Computed properties of C5H13Cl3N2Mg (P21)

C5H13Cl3N2Mg was derived from C5H13Cl3N2Zn (P21) by replacing Zn by Mg.

VASP relaxed the cell in HSE06+D3, with PBE PAW potentials (H, C, N, Mg, Cl), a 520 eV cutoff, Gaussian smearing of 0.02 eV, 25% exact exchange screened at 0.2 1/Å, and energies, forces and stresses corrected to twice the k-points along each axis by r2SCAN's change. A copy was also relaxed with r2SCAN+D3(BJ) (our DFT code).

Computing times, on virtual CPUs of a shared AMD EPYC server
Method | k-points | One run
HSE06+D3 (VASP) | 3×3×2 | not given
r2SCAN+D3(BJ) (our DFT code) | 3×3×2 | 2.2 min on 1 CPU
HLE17 (VASP) | 3×3×2 | not given
LAK (VASP) | 3×3×2 | not given
DD-r2SCANH (VASP) | 2×2×1 | not given
One run is the wall time to compute the 48-atom cell from scratch, at fixed geometry with those k-points, plus any analysis of its bands, orbitals and charges, which differs between methods. One run of DD-r2SCANH (VASP) leaves out the run for its permittivity. Semilocal runs correct the energies, forces and stresses of HSE06+D3 (VASP) for a coarse k-mesh, and a single run's time leaves them out.

The formation energy's elemental references include diamond-cubic C. HSE06+D3 (VASP): In tests on layered crystals, this functional mostly had a layer's own lattice within 1%, but put the layers 2 to 3% too far apart. The HSE06+D3 k-mesh is coarse, which can put its gap about 0.05 eV off.

The crystal is monoclinic, P21 (No. 4), with a = 6.941 Å, b = 8.151 Å, c = 9.706 Å, β = 104.6°. Its sites are H 2a (0.233, 0.061, 0.952), 2a (0.026, 0.583, 0.116), 2a (0.337, 0.446, 0.783), 2a (0.550, 0.794, 0.114), 2a (0.683, 0.485, 0.404), 2a (0.559, 0.499, 0.223), 2a (0.223, 0.276, 0.587), 2a (0.021, 0.340, 0.760), 2a (0.147, 0.352, 0.943), 2a (0.563, 0.403, 0.635), 2a (0.543, 0.219, 0.536), 2a (0.334, 0.719, 0.280), 2a (0.017, 0.050, 0.649); C 2a (0.118, 0.106, 0.861), 2a (0.317, 0.049, 0.695), 2a (0.346, 0.231, 0.672), 2a (0.141, 0.288, 0.844), 2a (0.542, 0.270, 0.639); N 2a (0.130, 0.013, 0.733), 2a (0.330, 0.323, 0.803); Cl 2a (0.703, 0.183, 0.031), 2a (0.151, 0.615, 0.579), 2a (0.258, 0.242, 0.236); Mg 2a (0.932, 0.262, 0.241).

At 0 K, rVV10 in our DFT code finds no imaginary vibration at the zone centre.

Method | Band gap (eV) | Formation energy (eV/atom) | Volume per atom (Å³)
HSE06+D3 | 6.96 | n/a | 11.07
r2SCAN+D3(BJ) | 6.18 | −0.532 | 10.95

In HSE06+D3 the gap is indirect. The hybrid DD-r2SCANH in the program VASP disagrees on the band gap, giving 9.14 eV.